Relaxed structures: Rh4Zn3Sb

In Rh4Zn3Sb, every Sb atom was replaced by P, As, Sn or Bi. Each began in the structure of Rh4Zn3Sb, and the atoms and the lattice relaxed within its symmetry.

Rh4Zn3Sb (I4/mmm), relaxed in PBEsol:
{"group": "I4/mmm", "cell": {"a": 4.307, "c": 12.024}, "sites": [["Rh", "8g", 0, 0.5, 0.1258], ["Sb", "2b", 0, 0, 0.5], ["Zn", "2a", 0, 0, 0], ["Zn", "4e", 0, 0, 0.2444]]}

Rh4Zn3Sb (I4/mmm), relaxed in r2SCAN+SOC:
{"group": "I4/mmm", "cell": {"a": 4.324, "c": 12.081}, "sites": [["Rh", "8g", 0, 0.5, 0.1256], ["Sb", "2b", 0, 0, 0.5], ["Zn", "2a", 0, 0, 0], ["Zn", "4e", 0, 0, 0.2441]]}

Rh4Zn3P (I4/mmm), unstable to distortion according to a learned potential, relaxed in PBEsol:
{"group": "I4/mmm", "cell": {"a": 4.149, "c": 11.952}, "sites": [["P", "2b", 0, 0, 0.5], ["Rh", "8g", 0, 0.5, 0.1173], ["Zn", "2a", 0, 0, 0], ["Zn", "4e", 0, 0, 0.2465]]}

Rh4Zn3P (I4/mmm), unstable to distortion according to a learned potential, relaxed in r2SCAN+SOC:
{"group": "I4/mmm", "cell": {"a": 4.169, "c": 11.985}, "sites": [["P", "2b", 0, 0, 0.5], ["Rh", "8g", 0, 0.5, 0.1173], ["Zn", "2a", 0, 0, 0], ["Zn", "4e", 0, 0, 0.246]]}

Rh4Zn3As (I4/mmm), relaxed in PBEsol:
{"group": "I4/mmm", "cell": {"a": 4.216, "c": 11.941}, "sites": [["As", "2b", 0, 0, 0.5], ["Rh", "8g", 0, 0.5, 0.1208], ["Zn", "2a", 0, 0, 0], ["Zn", "4e", 0, 0, 0.2458]]}

Rh4Zn3As (I4/mmm), relaxed in r2SCAN+SOC:
{"group": "I4/mmm", "cell": {"a": 4.235, "c": 11.985}, "sites": [["As", "2b", 0, 0, 0.5], ["Rh", "8g", 0, 0.5, 0.1207], ["Zn", "2a", 0, 0, 0], ["Zn", "4e", 0, 0, 0.2453]]}

Rh4Zn3Sn (I4/mmm), relaxed in PBEsol:
{"group": "I4/mmm", "cell": {"a": 4.295, "c": 12.07}, "sites": [["Rh", "8g", 0, 0.5, 0.1281], ["Sn", "2b", 0, 0, 0.5], ["Zn", "2a", 0, 0, 0], ["Zn", "4e", 0, 0, 0.246]]}

Rh4Zn3Sn (I4/mmm), relaxed in r2SCAN+SOC:
{"group": "I4/mmm", "cell": {"a": 4.312, "c": 12.122}, "sites": [["Rh", "8g", 0, 0.5, 0.1279], ["Sn", "2b", 0, 0, 0.5], ["Zn", "2a", 0, 0, 0], ["Zn", "4e", 0, 0, 0.2458]]}

Rh4Zn3Bi (I4/mmm), relaxed in PBEsol:
{"group": "I4/mmm", "cell": {"a": 4.358, "c": 12.147}, "sites": [["Bi", "2b", 0, 0, 0.5], ["Rh", "8g", 0, 0.5, 0.1295], ["Zn", "2a", 0, 0, 0], ["Zn", "4e", 0, 0, 0.2436]]}

Rh4Zn3Bi (I4/mmm), relaxed in r2SCAN+SOC:
{"group": "I4/mmm", "cell": {"a": 4.377, "c": 12.203}, "sites": [["Bi", "2b", 0, 0, 0.5], ["Rh", "8g", 0, 0.5, 0.1291], ["Zn", "2a", 0, 0, 0], ["Zn", "4e", 0, 0, 0.2431]]}

Rh4Zn3As (I4/mmm), held on the lattice of Rh4Zn3Sb, relaxed in r2SCAN:
{"group": "I4/mmm", "cell": {"a": 4.324, "c": 12.079}, "sites": [["As", "2b", 0, 0, 0.5], ["Rh", "8g", 0, 0.5, 0.1203], ["Zn", "2a", 0, 0, 0], ["Zn", "4e", 0, 0, 0.2444]]}

Rh4Zn3As (I4/mmm), held on the lattice of Rh4Zn3Sb, relaxed in PBEsol:
{"group": "I4/mmm", "cell": {"a": 4.307, "c": 12.024}, "sites": [["As", "2b", 0, 0, 0.5], ["Rh", "8g", 0, 0.5, 0.1205], ["Zn", "2a", 0, 0, 0], ["Zn", "4e", 0, 0, 0.245]]}

Rh4Zn3As (I4/mmm), held on the lattice of Rh4Zn3Sb, relaxed in r2SCAN+SOC:
{"group": "I4/mmm", "cell": {"a": 4.324, "c": 12.081}, "sites": [["As", "2b", 0, 0, 0.5], ["Rh", "8g", 0, 0.5, 0.1203], ["Zn", "2a", 0, 0, 0], ["Zn", "4e", 0, 0, 0.2444]]}
